Mn3Ru3Sn2 (P4mm)

This crystal was modelled from Mn3Co3Sn2 (P4mm; itself made from Fe3Sn by substitution) by replacing Co by Ru.

PBEsol: plane-wave DFT (VASP), gave the structure
PET-OMat-S: machine-learned potential, relaxed for itself
r2SCAN: meta-GGA DFT (VASP), at the PBEsol geometry

Computing times, on virtual CPUs of a shared server
Method | k-points | One run
PBEsol (VASP) | 9×9×5 | 2.6 min on 4 CPUs
r2SCAN (VASP) | 9×9×5 | 13 min on 2 CPUs
PET-OMat-S | n/a | under 1 s on 1 CPU
One run is the wall time to compute the 8-atom cell from scratch, at fixed geometry with those k-points, plus any analysis of its bands, orbitals and charges, which differs between methods.

The density of states is a broadened average over interpolated bands, and can be 20% or more from the value at the Fermi level itself. The formation energy's elemental references include antiferromagnetic fcc Mn. The spins were started parallel, and another order may lie lower.

The crystal is tetragonal, P4mm (No. 99), with a = 3.990 Å, c = 7.241 Å. Its sites are Mn 2c (0, 1/2, 0.251), 1b (1/2, 1/2, 0.502); Ru 1b (1/2, 1/2, 0.023), 2c (0, 1/2, 0.741); Sn 1a (0, 0, 0.995), 1a (0, 0, 0.494).

At 0 K, PET-OMat-S finds no imaginary vibration in a supercell of 32 atoms. In PBEsol it is unstable against its elements.

Property | Method and value
Formation energy (eV/atom) | PBEsol gives 0.175, PET-OMat-S gives 0.136
Spin moment per atom (μB) | PBEsol gives 1.05, r2SCAN gives 1.45
Volume per atom (Å³) | PBEsol gives 14.41, PET-OMat-S gives 15.22
Bulk modulus (GPa) | PET-OMat-S gives 109
Density of states at E_F (states/eV per atom) | PBEsol gives 1.02, r2SCAN gives 0.83

It has no band gap in PBEsol, and the states at the Fermi level are mainly Ru d and Mn d.